Relaxed structures: NbP

In NbP, one P atom in 18 was replaced by As or Se. All runs used one cell of 36 atoms, in which the atoms and the lattice relaxed.

Se substituting for P in NbP (I41md), 1 in 18, relaxed in PBEsol (VASP):
{"group": "Imm2", "cell": {"a": 9.947, "b": 9.96, "c": 11.367}, "sites": [["Nb", "2a", 0, 0, 0.8326], ["Nb", "2b", 0, 0.5, 0.0833], ["Nb", "4c", 0.1662, 0, 0.5827], ["Nb", "4c", 0.1668, 0.5, 0.3331], ["Nb", "4d", 0, 0.1692, 0.0809], ["Nb", "4d", 0, 0.3331, 0.8335], ["Nb", "8e", 0.1672, 0.3339, 0.5835], ["Nb", "8e", 0.1693, 0.1701, 0.3349], ["P", "2b", 0, 0.5, 0.5007], ["P", "4c", 0.1661, 0, 0.9995], ["P", "4c", 0.1664, 0.5, 0.7516], ["P", "4d", 0, 0.1683, 0.5012], ["P", "4d", 0, 0.3336, 0.2505], ["P", "8e", 0.1659, 0.1662, 0.75], ["P", "8e", 0.1667, 0.3336, 0.0011], ["Se", "2a", 0, 0, 0.2516]]}
